Relaxed structures: NiPd2CuSn4

A uniaxial stress strained NiPd2CuSn4 along [001]. Positive strain is tensile. Indices refer to the conventional cell of the ordered crystal (C2/m). On the hexagonal axes of the simpler crystal in which Ni and Cu aren't told apart, [001] is of the type <10-10>. The atoms and the rest of the lattice relaxed, so that the only stress is the imposed one.

NiPd2CuSn4 (C2/m), relaxed in HSE06:
{"group": "C2/m", "cell": {"a": 12.861, "b": 4.002, "c": 6.957, "beta": 122.22}, "sites": [["Cu", "2a", 0, 0, 0], ["Ni", "2d", 0, 0.5, 0.5], ["Pd", "4i", 0.2432, 0, 0.2315], ["Sn", "4i", 0.114, 0, 0.7671], ["Sn", "4i", 0.1238, 0.5, 0.3061]]}

NiPd2CuSn4 (C2/m), relaxed in HISS:
{"group": "C2/m", "cell": {"a": 12.847, "b": 3.98, "c": 6.9, "beta": 121.85}, "sites": [["Cu", "2a", 0, 0, 0], ["Ni", "2d", 0, 0.5, 0.5], ["Pd", "4i", 0.2429, 0, 0.229], ["Sn", "4i", 0.1126, 0, 0.7643], ["Sn", "4i", 0.1245, 0.5, 0.3079]]}

NiPd2CuSn4 (C2/m), -2.4% uniaxial strain along [001], relaxed in r2SCAN:
{"group": "C2/m", "cell": {"a": 12.723, "b": 4.078, "c": 6.867, "beta": 122.25}, "sites": [["Cu", "2a", 0, 0, 0], ["Ni", "2d", 0, 0.5, 0.5], ["Pd", "4i", 0.2454, 0, 0.2373], ["Sn", "4i", 0.1143, 0, 0.7666], ["Sn", "4i", 0.1206, 0.5, 0.294]]}

NiPd2CuSn4 (C2/m), -2.4% uniaxial strain along [001], relaxed in PBEsol:
{"group": "C2/m", "cell": {"a": 12.607, "b": 4.069, "c": 6.842, "beta": 122.47}, "sites": [["Cu", "2a", 0, 0, 0], ["Ni", "2d", 0, 0.5, 0.5], ["Pd", "4i", 0.2457, 0, 0.238], ["Sn", "4i", 0.1151, 0, 0.7677], ["Sn", "4i", 0.1206, 0.5, 0.2931]]}

NiPd2CuSn4 (C2/m), -2.4% uniaxial strain along [001], relaxed in HSE06:
{"group": "C2/m", "cell": {"a": 12.817, "b": 4.056, "c": 6.788, "beta": 121.28}, "sites": [["Cu", "2a", 0, 0, 0], ["Ni", "2d", 0, 0.5, 0.5], ["Pd", "4i", 0.2435, 0, 0.2289], ["Sn", "4i", 0.1133, 0, 0.7603], ["Sn", "4i", 0.1245, 0.5, 0.3014]]}

NiPd2CuSn4 (C2/m), -1.2% uniaxial strain along [001], relaxed in r2SCAN:
{"group": "C2/m", "cell": {"a": 12.743, "b": 4.053, "c": 6.951, "beta": 122.75}, "sites": [["Cu", "2a", 0, 0, 0], ["Ni", "2d", 0, 0.5, 0.5], ["Pd", "4i", 0.2452, 0, 0.238], ["Sn", "4i", 0.1145, 0, 0.7696], ["Sn", "4i", 0.1204, 0.5, 0.2966]]}

NiPd2CuSn4 (C2/m), -1.2% uniaxial strain along [001], relaxed in PBEsol:
{"group": "C2/m", "cell": {"a": 12.629, "b": 4.044, "c": 6.926, "beta": 122.96}, "sites": [["Cu", "2a", 0, 0, 0], ["Ni", "2d", 0, 0.5, 0.5], ["Pd", "4i", 0.2455, 0, 0.2387], ["Sn", "4i", 0.1152, 0, 0.7707], ["Sn", "4i", 0.1205, 0.5, 0.2958]]}

NiPd2CuSn4 (C2/m), -1.2% uniaxial strain along [001], relaxed in HSE06:
{"group": "C2/m", "cell": {"a": 12.839, "b": 4.027, "c": 6.872, "beta": 121.73}, "sites": [["Cu", "2a", 0, 0, 0], ["Ni", "2d", 0, 0.5, 0.5], ["Pd", "4i", 0.2434, 0, 0.2301], ["Sn", "4i", 0.1135, 0, 0.7637], ["Sn", "4i", 0.1241, 0.5, 0.3039]]}

NiPd2CuSn4 (C2/m), +1.2% uniaxial strain along [001], relaxed in r2SCAN:
{"group": "C2/m", "cell": {"a": 12.789, "b": 4.006, "c": 7.12, "beta": 123.7}, "sites": [["Cu", "2a", 0, 0, 0], ["Ni", "2d", 0, 0.5, 0.5], ["Pd", "4i", 0.2449, 0, 0.2392], ["Sn", "4i", 0.1148, 0, 0.7752], ["Sn", "4i", 0.1203, 0.5, 0.3018]]}

NiPd2CuSn4 (C2/m), +1.2% uniaxial strain along [001], relaxed in PBEsol:
{"group": "C2/m", "cell": {"a": 12.685, "b": 3.993, "c": 7.094, "beta": 123.91}, "sites": [["Cu", "2a", 0, 0, 0], ["Ni", "2d", 0, 0.5, 0.5], ["Pd", "4i", 0.2453, 0, 0.2399], ["Sn", "4i", 0.1157, 0, 0.7766], ["Sn", "4i", 0.1203, 0.5, 0.3009]]}

NiPd2CuSn4 (C2/m), +1.2% uniaxial strain along [001], relaxed in HSE06:
{"group": "C2/m", "cell": {"a": 12.902, "b": 3.969, "c": 7.038, "beta": 122.66}, "sites": [["Cu", "2a", 0, 0, 0], ["Ni", "2d", 0, 0.5, 0.5], ["Pd", "4i", 0.243, 0, 0.2327], ["Sn", "4i", 0.1144, 0, 0.7707], ["Sn", "4i", 0.1234, 0.5, 0.3086]]}

NiPd2CuSn4 (C2/m), +2.4% uniaxial strain along [001], relaxed in r2SCAN:
{"group": "C2/m", "cell": {"a": 12.818, "b": 3.98, "c": 7.204, "beta": 124.15}, "sites": [["Cu", "2a", 0, 0, 0], ["Ni", "2d", 0, 0.5, 0.5], ["Pd", "4i", 0.2447, 0, 0.2396], ["Sn", "4i", 0.1151, 0, 0.7779], ["Sn", "4i", 0.1204, 0.5, 0.3045]]}

NiPd2CuSn4 (C2/m), +2.4% uniaxial strain along [001], relaxed in PBEsol:
{"group": "C2/m", "cell": {"a": 12.72, "b": 3.964, "c": 7.178, "beta": 124.35}, "sites": [["Cu", "2a", 0, 0, 0], ["Ni", "2d", 0, 0.5, 0.5], ["Pd", "4i", 0.245, 0, 0.2402], ["Sn", "4i", 0.116, 0, 0.7792], ["Sn", "4i", 0.1204, 0.5, 0.3038]]}

NiPd2CuSn4 (C2/m), +2.4% uniaxial strain along [001], relaxed in HSE06:
{"group": "C2/m", "cell": {"a": 12.946, "b": 3.933, "c": 7.122, "beta": 123.08}, "sites": [["Cu", "2a", 0, 0, 0], ["Ni", "2d", 0, 0.5, 0.5], ["Pd", "4i", 0.2427, 0, 0.2339], ["Sn", "4i", 0.115, 0, 0.7744], ["Sn", "4i", 0.123, 0.5, 0.3112]]}

NiPd2CuSn4 (C2/m), +2.4% uniaxial strain along [001], relaxed in HISS:
{"group": "C2/m", "cell": {"a": 12.932, "b": 3.908, "c": 7.066, "beta": 122.72}, "sites": [["Cu", "2a", 0, 0, 0], ["Ni", "2d", 0, 0.5, 0.5], ["Pd", "4i", 0.2423, 0, 0.232], ["Sn", "4i", 0.1137, 0, 0.772], ["Sn", "4i", 0.1235, 0.5, 0.3128]]}

NiPd2CuSn4 (C2/m), +2.4% uniaxial strain along [001], other dimensions held, relaxed in r2SCAN:
{"group": "C2/m", "cell": {"a": 12.857, "b": 4.03, "c": 7.204, "beta": 123.85}, "sites": [["Cu", "2a", 0, 0, 0], ["Ni", "2d", 0, 0.5, 0.5], ["Pd", "4i", 0.2446, 0, 0.2391], ["Sn", "4i", 0.1151, 0, 0.7757], ["Sn", "4i", 0.1209, 0.5, 0.3039]]}

NiPd2CuSn4 (C2/m), +2.4% uniaxial strain along [001], other dimensions held, relaxed in PBEsol:
{"group": "C2/m", "cell": {"a": 12.749, "b": 4.019, "c": 7.178, "beta": 124.07}, "sites": [["Cu", "2a", 0, 0, 0], ["Ni", "2d", 0, 0.5, 0.5], ["Pd", "4i", 0.245, 0, 0.2398], ["Sn", "4i", 0.1161, 0, 0.777], ["Sn", "4i", 0.1209, 0.5, 0.3029]]}

NiPd2CuSn4 (C2/m), +2.4% uniaxial strain along [001], other dimensions held, relaxed in HSE06:
{"group": "C2/m", "cell": {"a": 12.95, "b": 4.002, "c": 7.122, "beta": 122.83}, "sites": [["Cu", "2a", 0, 0, 0], ["Ni", "2d", 0, 0.5, 0.5], ["Pd", "4i", 0.2426, 0, 0.233], ["Sn", "4i", 0.1149, 0, 0.7711], ["Sn", "4i", 0.1239, 0.5, 0.3105]]}
